Relaxed structures: Hf2ZrS4Te2

One point defect at a time was put into a sheet of Hf2ZrS4Te2: Hf vacancy; Zr-on-Hf antisite; Te-on-Hf antisite. The perfect cell has 36 atoms. Its lattice was held, and the atoms relaxed.

A sheet of Hf2ZrS4Te2, relaxed in r2SCAN:
36
Lattice="6.5389 -11.3145 0 6.5389 11.3145 0 0 0 16.7629" pbc="T T F"
Te 4.302 -5.657 6.516
Te 1.033 0 6.516
Te 7.572 0 6.516
Te 4.302 5.657 6.516
S 7.66 -7.522 7.013
S 7.66 -3.793 7.013
S 4.391 -1.864 7.013
S 10.93 -1.864 7.013
S 4.391 1.864 7.013
S 10.93 1.864 7.013
S 7.66 3.793 7.013
S 7.66 7.522 7.013
Hf 6.539 -9.333 8.381
Zr 6.539 -5.657 8.381
Hf 3.269 -3.676 8.381
Hf 9.808 -3.676 8.381
Hf 6.539 -1.981 8.381
Zr 3.269 0 8.381
Zr 9.808 0 8.381
Hf 6.539 1.981 8.381
Hf 3.269 3.676 8.381
Hf 9.808 3.676 8.381
Zr 6.539 5.657 8.381
Hf 6.539 9.333 8.381
S 5.417 -7.522 9.75
S 5.417 -3.793 9.75
S 2.148 -1.864 9.75
S 8.687 -1.864 9.75
S 2.148 1.864 9.75
S 8.687 1.864 9.75
S 5.417 3.793 9.75
S 5.417 7.522 9.75
Te 8.775 -5.657 10.247
Te 5.506 0 10.247
Te 12.045 0 10.247
Te 8.775 5.657 10.247

A sheet of Hf2ZrS4Te2, relaxed in PBEsol:
36
Lattice="6.4229 -11.1043 0 6.4229 11.1043 0 0 0 16.7629" pbc="T T F"
Te 4.23 -5.552 6.505
Te 1.019 0 6.505
Te 7.442 0 6.505
Te 4.23 5.552 6.505
S 7.524 -7.381 6.991
S 7.524 -3.723 6.991
S 4.312 -1.829 6.991
S 10.735 -1.829 6.991
S 4.312 1.829 6.991
S 10.735 1.829 6.991
S 7.524 3.723 6.991
S 7.524 7.381 6.991
Hf 6.423 -9.164 8.381
Zr 6.423 -5.552 8.381
Hf 3.211 -3.612 8.381
Hf 9.634 -3.612 8.381
Hf 6.423 -1.94 8.381
Zr 3.211 0 8.381
Zr 9.634 0 8.381
Hf 6.423 1.94 8.381
Hf 3.211 3.612 8.381
Hf 9.634 3.612 8.381
Zr 6.423 5.552 8.381
Hf 6.423 9.164 8.381
S 5.322 -7.381 9.772
S 5.322 -3.723 9.772
S 2.111 -1.829 9.772
S 8.534 -1.829 9.772
S 2.111 1.829 9.772
S 8.534 1.829 9.772
S 5.322 3.723 9.772
S 5.322 7.381 9.772
Te 8.615 -5.552 10.258
Te 5.404 0 10.258
Te 11.827 0 10.258
Te 8.615 5.552 10.258

A neutral Hf vacancy in a sheet of Hf2ZrS4Te2, 36-atom cell, relaxed in r2SCAN:
35
Lattice="6.5389 -11.3145 0 6.5389 11.3145 0 0 0 16.7629" pbc="T T F"
Te 4.064 -5.626 6.38
Te 1.087 -0.106 6.396
S 7.291 -7.521 6.454
Te 7.47 0.138 6.641
S 7.725 -3.65 6.926
S 10.759 1.882 6.885
S 4.388 -1.84 7.024
S 10.93 -1.841 6.974
S 4.649 1.836 7.182
Te 4.026 5.168 7.249
S 7.581 7.39 7.169
S 7.543 3.863 7.263
Zr 6.493 -5.717 7.89
Hf 6.553 -9.249 7.965
Hf 3.269 -3.626 8.381
Hf 9.808 -3.477 8.381
Hf 6.483 -1.99 8.392
Zr 9.808 0.11 8.381
Zr 3.269 0.179 8.381
Hf 9.808 3.711 8.381
Hf 6.594 9.325 8.371
Hf 6.525 2.066 8.798
Zr 6.585 5.597 8.873
S 5.535 -7.452 9.5
Te 9.051 -6.146 9.514
S 5.497 -3.925 9.594
S 1.89 1.836 9.581
S 2.151 -1.84 9.739
S 8.687 -1.841 9.789
S 5.353 7.665 9.837
S 8.857 1.882 9.878
Te 12.146 0.138 10.122
S 5.787 3.793 10.309
Te 5.452 -0.106 10.367
Te 9.014 5.689 10.383

A neutral Hf vacancy in a sheet of Hf2ZrS4Te2, 36-atom cell, relaxed in PBEsol:
35
Lattice="6.4229 -11.1043 0 6.4229 11.1043 0 0 0 16.7629" pbc="T T F"
S 7.178 -7.365 6.449
Te 3.985 -5.525 6.375
Te 1.079 -0.106 6.388
Te 7.333 0.155 6.639
S 7.591 -3.577 6.904
S 10.559 1.848 6.861
S 4.308 -1.795 7.002
S 10.731 -1.816 6.958
S 7.444 7.25 7.146
S 4.576 1.821 7.158
S 7.401 3.795 7.239
Te 3.951 4.993 7.249
Zr 6.372 -5.597 7.91
Hf 6.43 -9.081 7.959
Hf 3.211 -3.55 8.381
Hf 9.634 -3.44 8.381
Hf 6.381 -1.942 8.389
Zr 9.634 0.109 8.381
Zr 3.211 0.182 8.381
Hf 9.634 3.653 8.381
Hf 6.465 9.162 8.373
Hf 6.416 2.024 8.804
Zr 6.474 5.508 8.853
S 5.445 -7.309 9.524
Te 8.895 -6.111 9.514
S 5.402 -3.855 9.617
S 1.847 1.821 9.605
S 2.115 -1.795 9.761
S 8.538 -1.816 9.805
S 8.71 1.848 9.902
S 5.255 7.528 9.859
Te 11.936 0.155 10.124
S 5.668 3.739 10.314
Te 5.344 -0.106 10.375
Te 8.861 5.579 10.388

A neutral Zr-on-Hf antisite in a sheet of Hf2ZrS4Te2, 36-atom cell, relaxed in r2SCAN:
36
Lattice="6.5389 -11.3145 0 6.5389 11.3145 0 0 0 16.7629" pbc="T T F"
Te 4.299 -5.658 6.515
Te 1.032 -0.001 6.514
Te 7.576 -0.003 6.515
Te 4.31 5.668 6.508
S 7.637 -7.519 7.004
S 7.661 -3.793 7.013
S 4.391 -1.867 7.011
S 10.931 -1.865 7.012
S 4.406 1.845 7.012
S 10.926 1.863 7.01
S 7.662 3.793 7.012
S 7.661 7.523 7.012
Hf 6.537 -9.336 8.379
Zr 6.53 -5.657 8.378
Hf 3.269 -3.672 8.381
Hf 9.808 -3.669 8.381
Hf 6.539 -1.981 8.38
Zr 3.269 0.003 8.381
Zr 9.808 0.003 8.381
Hf 6.541 1.979 8.384
Zr 3.269 3.692 8.381
Hf 9.808 3.675 8.381
Zr 6.547 5.657 8.385
Hf 6.539 9.333 8.383
S 5.416 -7.522 9.751
S 5.416 -3.792 9.751
S 2.148 -1.867 9.751
S 8.685 -1.865 9.751
S 2.132 1.845 9.751
S 8.691 1.863 9.753
S 5.441 3.795 9.759
S 5.417 7.522 9.75
Te 5.507 -0.001 10.249
Te 12.041 -0.003 10.248
Te 8.779 5.657 10.248
Te 8.768 -5.646 10.255

A neutral Zr-on-Hf antisite in a sheet of Hf2ZrS4Te2, 36-atom cell, relaxed in PBEsol:
36
Lattice="6.4229 -11.1043 0 6.4229 11.1043 0 0 0 16.7629" pbc="T T F"
Te 4.227 -5.554 6.503
Te 1.018 0 6.504
Te 7.445 -0.002 6.505
Te 4.237 5.56 6.5
S 7.504 -7.379 6.982
S 7.524 -3.722 6.989
S 4.311 -1.831 6.989
S 10.737 -1.831 6.99
S 4.327 1.811 6.991
S 10.731 1.826 6.988
S 7.525 3.725 6.992
S 7.523 7.382 6.992
Hf 6.423 -9.167 8.378
Zr 6.414 -5.554 8.375
Hf 3.211 -3.605 8.381
Hf 9.634 -3.604 8.381
Hf 6.424 -1.942 8.378
Zr 3.211 0.006 8.381
Zr 9.634 0.006 8.381
Hf 6.423 1.938 8.385
Zr 3.211 3.629 8.381
Hf 9.634 3.611 8.381
Zr 6.432 5.55 8.388
Hf 6.422 9.163 8.384
S 5.321 -7.379 9.771
S 5.322 -3.723 9.771
S 2.112 -1.831 9.774
S 8.531 -1.831 9.773
S 2.096 1.811 9.772
S 8.538 1.826 9.775
S 5.342 3.725 9.781
S 5.322 7.383 9.774
Te 8.609 -5.544 10.263
Te 5.405 0 10.259
Te 11.824 -0.002 10.258
Te 8.619 5.55 10.26

A neutral Te-on-Hf antisite in a sheet of Hf2ZrS4Te2, 36-atom cell, relaxed in r2SCAN:
36
Lattice="6.5389 -11.3145 0 6.5389 11.3145 0 0 0 16.7629" pbc="T T F"
Te 4.28 -5.663 6.501
Te 1.026 -0.005 6.516
Te 7.589 -0.025 6.5
Te 4.342 5.718 6.504
S 7.575 -7.523 6.988
S 7.663 -3.792 7.016
S 4.388 -1.881 7.003
S 10.943 -1.852 7.008
S 4.459 1.782 6.993
S 10.914 1.857 7.005
S 7.671 3.796 7.01
S 7.668 7.53 7.013
Zr 6.484 -5.658 8.349
Hf 6.523 -9.363 8.401
Hf 3.269 -3.666 8.381
Hf 9.808 -3.623 8.381
Hf 6.529 -1.979 8.371
Zr 3.269 -0.004 8.381
Zr 9.808 0.012 8.381
Hf 6.554 1.952 8.362
Hf 9.808 3.66 8.381
Te 3.269 3.794 8.381
Zr 6.594 5.657 8.414
Hf 6.549 9.335 8.392
S 5.41 -3.785 9.75
S 5.414 7.522 9.747
S 5.406 -7.519 9.753
S 2.151 -1.881 9.76
S 8.674 -1.852 9.755
S 2.08 1.782 9.77
S 8.703 1.857 9.758
S 5.502 3.791 9.774
Te 5.513 -0.005 10.247
Te 8.736 -5.597 10.259
Te 12.028 -0.025 10.263
Te 8.797 5.652 10.262

A neutral Te-on-Hf antisite in a sheet of Hf2ZrS4Te2, 36-atom cell, relaxed in PBEsol:
36
Lattice="6.4229 -11.1043 0 6.4229 11.1043 0 0 0 16.7629" pbc="T T F"
Te 4.208 -5.557 6.489
Te 1.014 -0.003 6.504
Te 7.455 -0.024 6.491
Te 4.273 5.62 6.496
S 7.436 -7.382 6.97
S 7.524 -3.721 6.994
S 4.31 -1.845 6.98
S 10.751 -1.812 6.985
S 4.38 1.752 6.98
S 10.712 1.822 6.979
S 7.535 3.726 6.989
S 7.533 7.394 6.988
Hf 6.397 -9.191 8.391
Zr 6.367 -5.547 8.357
Hf 3.211 -3.609 8.381
Hf 9.634 -3.568 8.381
Hf 6.419 -1.938 8.372
Zr 3.211 -0.025 8.381
Zr 9.634 0.005 8.381
Hf 6.449 1.913 8.372
Hf 9.634 3.596 8.381
Te 3.211 3.704 8.381
Zr 6.479 5.558 8.406
Hf 6.427 9.166 8.391
S 5.311 -7.378 9.774
S 5.313 -3.71 9.775
S 2.113 -1.845 9.783
S 8.518 -1.812 9.778
S 2.043 1.752 9.783
S 8.557 1.822 9.784
S 5.41 3.722 9.793
S 5.322 7.383 9.769
Te 8.572 -5.485 10.267
Te 5.409 -0.003 10.258
Te 11.814 -0.024 10.272
Te 8.637 5.547 10.274
